Relaxed structures: Sc2S3

Films of Sc2S3 with (010) faces were cut to different thicknesses. Each has the bulk's composition, and bare surfaces. The in-plane lattice was held at the bulk's, and all atoms relaxed.

The (010) surface of Sc2S3 (C2/c), 5.4 Å film, relaxed in HSE06:
10
Lattice="6.3473 -0.0127 0 -2.2005 6.1121 0 0 0 16.5345" pbc="T T F"
S 2.444 1.666 6.481
S -1.471 4.44 6.481
Sc 0.487 3.053 6.733
Sc 1.587 -0.003 8.24
S -0.55 1.528 8.267
Sc 3.66 3.047 8.294
S 1.523 4.578 8.267
Sc 4.76 -0.01 9.802
S 2.803 1.378 10.054
S 4.518 4.715 10.054

The (010) surface of Sc2S3 (C2/c), 5.4 Å film, relaxed in PBEsol:
10
Lattice="6.2768 0.0019 0 -2.1622 6.0127 0 0 0 16.5345" pbc="T T F"
S 2.441 1.628 6.482
S -1.465 4.386 6.482
Sc 0.488 3.007 6.723
Sc 1.569 0 8.246
S -0.541 1.503 8.267
Sc 3.627 3.008 8.289
S 1.517 4.51 8.267
Sc 4.708 0.001 9.812
S 2.754 1.381 10.053
S 4.499 4.635 10.053

The (010) surface of Sc2S3 (C2/c), 5.4 Å film, relaxed in r2SCAN:
10
Lattice="6.3613 -0.0091 0 -2.2018 6.1006 0 0 0 16.5345" pbc="T T F"
S 2.454 1.659 6.476
S -1.475 4.438 6.476
Sc 0.489 3.048 6.725
Sc 1.59 -0.002 8.244
S -0.55 1.525 8.267
Sc 3.67 3.044 8.29
S 1.529 4.571 8.267
Sc 4.771 -0.007 9.809
S 2.806 1.383 10.058
S 4.534 4.704 10.058

The (010) surface of Sc2S3 (C2/c), 5.4 Å film, relaxed in r2SCAN+D3(BJ):
10
Lattice="6.3253 0.0028 0 -2.178 6.041 0 0 0 16.5345" pbc="T T F"
S 2.456 1.636 6.468
S -1.471 4.406 6.468
Sc 0.492 3.021 6.711
Sc 1.581 0.001 8.249
S -0.544 1.51 8.267
Sc 3.655 3.023 8.285
S 1.529 4.532 8.267
Sc 4.744 0.002 9.824
S 2.781 1.387 10.067
S 4.529 4.658 10.067

The (010) surface of Sc2S3 (C2/c), 10.8 Å film, relaxed in HSE06:
20
Lattice="6.3473 -0.0127 0 -2.2005 6.1121 0 0 0 21.9573" pbc="T T F"
S 2.442 1.687 6.413
S -1.469 4.419 6.413
Sc 0.487 3.053 6.832
Sc 1.587 -0.003 8.093
S 5.725 1.446 8.242
Sc 3.66 3.047 8.179
S 1.596 4.647 8.242
S 2.678 1.405 9.971
S 4.643 4.688 9.971
Sc 4.76 -0.01 10.136
Sc 1.587 -0.003 11.821
S -0.496 1.411 11.986
S 1.469 4.694 11.986
S 2.551 1.452 13.716
S -1.578 4.653 13.716
Sc 0.487 3.053 13.778
Sc 4.76 -0.01 13.865
Sc 3.66 3.047 15.125
S 5.616 1.68 15.545
S 1.705 4.413 15.545

The (010) surface of Sc2S3 (C2/c), 10.8 Å film, relaxed in PBEsol:
20
Lattice="6.2768 0.0019 0 -2.1622 6.0127 0 0 0 21.9573" pbc="T T F"
S 2.442 1.644 6.444
S -1.465 4.369 6.444
Sc 0.488 3.007 6.833
Sc 1.569 0 8.137
Sc 3.627 3.008 8.208
S 5.674 1.438 8.268
S 1.579 4.578 8.268
S 2.64 1.422 10.001
S 4.613 4.593 10.001
Sc 4.708 0.001 10.147
Sc 1.569 0 11.811
S -0.498 1.421 11.957
S 1.475 4.592 11.957
S 2.536 1.437 13.69
Sc 0.488 3.007 13.749
S -1.56 4.577 13.69
Sc 4.708 0.001 13.82
Sc 3.627 3.008 15.125
S 5.58 1.645 15.514
S 1.673 4.37 15.514

The (010) surface of Sc2S3 (C2/c), 10.8 Å film, relaxed in r2SCAN:
20
Lattice="6.3613 -0.0091 0 -2.2018 6.1006 0 0 0 21.9573" pbc="T T F"
S 2.454 1.678 6.407
S -1.475 4.418 6.407
Sc 0.489 3.048 6.813
Sc 1.59 -0.002 8.096
S 5.745 1.451 8.24
Sc 3.67 3.044 8.175
S 1.595 4.636 8.24
S 2.684 1.413 9.977
S 4.656 4.674 9.977
Sc 4.771 -0.007 10.136
Sc 1.59 -0.002 11.821
S -0.497 1.418 11.98
S 1.476 4.678 11.98
S 2.564 1.456 13.717
S -1.585 4.64 13.717
Sc 0.489 3.048 13.783
Sc 4.771 -0.007 13.861
Sc 3.67 3.044 15.144
S 5.634 1.673 15.551
S 1.706 4.414 15.551

The (010) surface of Sc2S3 (C2/c), 10.8 Å film, relaxed in r2SCAN+D3(BJ):
20
Lattice="6.3253 0.0028 0 -2.178 6.041 0 0 0 21.9573" pbc="T T F"
S 2.456 1.654 6.411
S -1.471 4.388 6.411
Sc 0.492 3.021 6.803
Sc 1.581 0.001 8.115
Sc 3.655 3.023 8.183
S 5.72 1.451 8.25
S 1.59 4.594 8.25
S 2.664 1.424 9.991
S 4.646 4.621 9.991
Sc 4.744 0.002 10.142
Sc 1.581 0.001 11.815
S -0.499 1.423 11.966
S 1.484 4.619 11.966
S 2.558 1.449 13.707
S -1.573 4.593 13.707
Sc 4.744 0.002 13.842
Sc 0.492 3.021 13.774
Sc 3.655 3.023 15.154
S 5.618 1.655 15.547
S 1.692 4.39 15.547

The (010) surface of Sc2S3 (C2/c), 16.3 Å film, relaxed in HSE06:
30
Lattice="6.3473 -0.0127 0 -2.2005 6.1121 0 0 0 27.38" pbc="T T F"
S 2.446 1.686 6.393
S -1.472 4.419 6.393
Sc 0.487 3.053 6.789
Sc 1.587 -0.003 8.078
S 5.727 1.45 8.205
Sc 3.66 3.047 8.17
S 1.593 4.643 8.205
S 2.675 1.395 9.955
S 4.646 4.698 9.955
Sc 4.76 -0.01 10.058
Sc 1.587 -0.003 11.886
S -0.505 1.412 11.927
S 1.478 4.693 11.927
Sc 0.487 3.053 13.618
S 2.624 1.522 13.69
S -1.65 4.584 13.69
Sc 4.76 -0.01 13.762
S 5.752 1.631 15.453
Sc 3.66 3.047 15.494
S 1.569 4.462 15.453
Sc 0.487 3.053 17.322
S 2.572 1.648 17.425
S -1.599 4.458 17.425
Sc 1.587 -0.003 19.21
S -0.48 1.593 19.175
S 1.453 4.513 19.175
Sc 3.66 3.047 19.302
Sc 4.76 -0.01 20.591
S 2.801 1.357 20.987
S 4.519 4.736 20.987

The (010) surface of Sc2S3 (C2/c), 16.3 Å film, relaxed in PBEsol:
30
Lattice="6.2768 0.0019 0 -2.1622 6.0127 0 0 0 27.38" pbc="T T F"
S 2.445 1.645 6.45
S -1.469 4.368 6.45
Sc 0.488 3.007 6.817
Sc 1.569 0 8.148
Sc 3.627 3.008 8.225
S 5.678 1.443 8.26
S 1.575 4.572 8.26
S 2.637 1.412 10.011
S 4.616 4.604 10.011
Sc 4.708 0.001 10.101
Sc 1.569 0 11.893
S -0.508 1.424 11.926
S 1.484 4.59 11.926
Sc 0.488 3.007 13.634
Sc 4.708 0.001 13.746
S 2.598 1.504 13.69
S -1.622 4.509 13.69
S 5.704 1.584 15.454
Sc 3.627 3.008 15.487
S 1.549 4.431 15.454
Sc 0.488 3.007 17.279
S 2.558 1.597 17.369
S -1.582 4.417 17.369
S -0.482 1.565 19.12
S 1.458 4.449 19.12
Sc 1.569 0 19.155
Sc 3.627 3.008 19.232
Sc 4.708 0.001 20.563
S 2.751 1.363 20.93
S 4.502 4.652 20.93

The (010) surface of Sc2S3 (C2/c), 16.3 Å film, relaxed in r2SCAN:
30
Lattice="6.3613 -0.0091 0 -2.2018 6.1006 0 0 0 27.38" pbc="T T F"
S 2.456 1.678 6.383
S -1.477 4.418 6.383
Sc 0.489 3.048 6.767
Sc 1.59 -0.002 8.078
S 5.748 1.456 8.201
Sc 3.67 3.044 8.16
S 1.593 4.632 8.201
S 2.682 1.404 9.956
S 4.658 4.683 9.956
Sc 4.771 -0.007 10.056
Sc 1.59 -0.002 11.879
S -0.506 1.419 11.92
S 1.485 4.677 11.92
Sc 0.489 3.048 13.623
S 2.63 1.521 13.69
S -1.651 4.575 13.69
Sc 4.771 -0.007 13.757
S 5.766 1.622 15.46
Sc 3.67 3.044 15.501
S 1.574 4.465 15.46
Sc 0.489 3.048 17.324
S 2.579 1.637 17.424
S -1.6 4.459 17.424
Sc 1.59 -0.002 19.22
S -0.487 1.586 19.179
S 1.466 4.51 19.179
Sc 3.67 3.044 19.303
Sc 4.771 -0.007 20.613
S 2.804 1.363 20.998
S 4.536 4.724 20.998

The (010) surface of Sc2S3 (C2/c), 16.3 Å film, relaxed in r2SCAN+D3(BJ):
30
Lattice="6.3253 0.0028 0 -2.178 6.041 0 0 0 27.38" pbc="T T F"
S 2.459 1.654 6.401
S -1.474 4.388 6.401
Sc 0.492 3.021 6.771
Sc 1.581 0.001 8.11
S 5.723 1.455 8.226
Sc 3.655 3.023 8.182
S 1.587 4.59 8.226
S 2.662 1.415 9.983
S 4.648 4.63 9.983
Sc 4.744 0.002 10.078
Sc 1.581 0.001 11.882
S -0.508 1.424 11.918
S 1.493 4.618 11.918
Sc 0.492 3.021 13.63
Sc 4.744 0.002 13.75
S 2.618 1.512 13.69
S -1.633 4.531 13.69
S 5.745 1.599 15.462
Sc 3.655 3.023 15.498
S 1.565 4.446 15.462
Sc 0.492 3.021 17.302
S 2.575 1.608 17.397
S -1.59 4.434 17.397
Sc 1.581 0.001 19.198
S -0.487 1.568 19.154
S 1.471 4.475 19.154
Sc 3.655 3.023 19.27
Sc 4.744 0.002 20.609
S 2.778 1.369 20.979
S 4.532 4.676 20.979

The (010) surface of Sc2S3 (C2/c), 21.7 Å film, relaxed in HSE06:
40
Lattice="6.3473 -0.0127 0 -2.2005 6.1121 0 0 0 32.8028" pbc="T T F"
S 2.445 1.686 6.366
S -1.472 4.419 6.366
Sc 0.487 3.053 6.765
Sc 1.587 -0.003 8.051
Sc 3.66 3.047 8.142
S 5.727 1.45 8.18
S 1.593 4.643 8.18
S 2.675 1.396 9.928
S 4.646 4.697 9.928
Sc 4.76 -0.01 10.039
Sc 1.587 -0.003 11.849
S -0.505 1.41 11.907
S 1.478 4.696 11.907
Sc 0.487 3.053 13.605
S 2.621 1.517 13.659
S -1.648 4.589 13.659
Sc 4.76 -0.01 13.751
S -0.595 1.653 15.436
Sc 3.66 3.047 15.417
S 1.568 4.452 15.436
S 2.579 1.647 17.367
Sc 0.487 3.053 17.386
S -1.606 4.459 17.367
Sc 1.587 -0.003 19.052
S 5.795 1.511 19.144
S 1.526 4.582 19.144
Sc 3.66 3.047 19.198
S 2.669 1.403 20.896
S 4.652 4.69 20.896
Sc 4.76 -0.01 20.954
Sc 1.587 -0.003 22.764
S -0.499 1.403 22.875
S 1.472 4.703 22.875
S 2.553 1.456 24.622
S -1.58 4.649 24.622
Sc 0.487 3.053 24.661
Sc 4.76 -0.01 24.752
Sc 3.66 3.047 26.038
S 5.619 1.68 26.436
S 1.702 4.413 26.436

The (010) surface of Sc2S3 (C2/c), 21.7 Å film, relaxed in PBEsol:
40
Lattice="6.2768 0.0019 0 -2.1622 6.0127 0 0 0 32.8028" pbc="T T F"
S 2.444 1.645 6.451
S -1.468 4.369 6.451
Sc 0.488 3.007 6.82
Sc 1.569 0 8.148
Sc 3.627 3.008 8.224
S 5.677 1.443 8.262
S 1.576 4.573 8.262
S 2.637 1.413 10.011
S 4.616 4.603 10.011
Sc 4.708 0.001 10.108
Sc 1.569 0 11.884
S -0.508 1.421 11.932
S 1.485 4.592 11.932
Sc 0.488 3.007 13.645
S 2.595 1.499 13.688
S -1.618 4.515 13.688
Sc 4.708 0.001 13.762
Sc 3.627 3.008 15.443
S -0.572 1.593 15.464
S 1.548 4.421 15.464
S 2.566 1.594 17.339
S 4.687 4.422 17.339
Sc 0.488 3.007 17.36
Sc 1.569 0 19.041
S 5.733 1.499 19.115
S 1.52 4.516 19.115
Sc 3.627 3.008 19.157
Sc 4.708 0.001 20.919
S 2.63 1.422 20.871
S 4.623 4.593 20.871
Sc 1.569 0 22.695
S -0.501 1.412 22.792
S 1.477 4.602 22.792
S 2.539 1.442 24.541
S -1.563 4.572 24.541
Sc 0.488 3.007 24.579
Sc 4.708 0.001 24.655
Sc 3.627 3.008 25.983
S 5.583 1.646 26.352
S 1.67 4.369 26.352

The (010) surface of Sc2S3 (C2/c), 21.7 Å film, relaxed in r2SCAN:
40
Lattice="6.3613 -0.0091 0 -2.2018 6.1006 0 0 0 32.8028" pbc="T T F"
S 2.456 1.678 6.352
S -1.477 4.418 6.352
Sc 0.489 3.048 6.739
Sc 1.59 -0.002 8.046
Sc 3.67 3.044 8.128
S 5.747 1.455 8.172
S 1.593 4.632 8.172
S 2.682 1.405 9.925
S 4.659 4.682 9.925
Sc 4.771 -0.007 10.032
Sc 1.59 -0.002 11.838
S -0.506 1.417 11.894
S 1.485 4.679 11.894
Sc 0.489 3.048 13.605
Sc 4.771 -0.007 13.742
S 2.628 1.516 13.656
S -1.649 4.58 13.656
S 5.767 1.632 15.438
Sc 3.67 3.044 15.421
S 1.573 4.455 15.438
S 2.586 1.636 17.364
Sc 0.489 3.048 17.382
S -1.608 4.46 17.364
Sc 1.59 -0.002 19.061
S 5.808 1.511 19.147
S 1.532 4.576 19.147
Sc 3.67 3.044 19.198
S 2.675 1.412 20.908
S 4.666 4.675 20.908
Sc 4.771 -0.007 20.965
Sc 1.59 -0.002 22.77
S -0.499 1.41 22.878
S 1.478 4.687 22.878
S 2.567 1.46 24.631
S -1.588 4.636 24.631
Sc 0.489 3.048 24.675
Sc 4.771 -0.007 24.757
Sc 3.67 3.044 26.064
S 5.637 1.673 26.451
S 1.703 4.414 26.451

The (010) surface of Sc2S3 (C2/c), 21.7 Å film, relaxed in r2SCAN+D3(BJ):
40
Lattice="6.3253 0.0028 0 -2.178 6.041 0 0 0 32.8028" pbc="T T F"
S 2.458 1.654 6.385
S -1.474 4.388 6.385
Sc 0.492 3.021 6.758
Sc 1.581 0.001 8.094
S 5.723 1.455 8.212
Sc 3.655 3.023 8.165
S 1.587 4.59 8.212
S 2.661 1.416 9.967
S 4.648 4.629 9.967
Sc 4.744 0.002 10.068
Sc 1.581 0.001 11.856
S -0.508 1.422 11.908
S 1.493 4.62 11.908
Sc 0.492 3.021 13.626
Sc 4.744 0.002 13.748
S 2.615 1.507 13.671
S -1.631 4.536 13.671
Sc 3.655 3.023 15.435
S 5.745 1.608 15.454
S 1.565 4.437 15.454
S 2.583 1.607 17.349
S -1.598 4.435 17.349
Sc 0.492 3.021 17.367
Sc 1.581 0.001 19.054
S 5.778 1.508 19.132
S 1.532 4.537 19.132
Sc 3.655 3.023 19.177
Sc 4.744 0.002 20.947
S 2.654 1.423 20.895
S 4.656 4.622 20.895
Sc 1.581 0.001 22.735
S -0.501 1.415 22.836
S 1.486 4.628 22.836
S 2.56 1.454 24.591
Sc 0.492 3.021 24.638
S -1.575 4.589 24.591
Sc 4.744 0.002 24.709
Sc 3.655 3.023 26.045
S 5.621 1.656 26.418
S 1.689 4.39 26.418
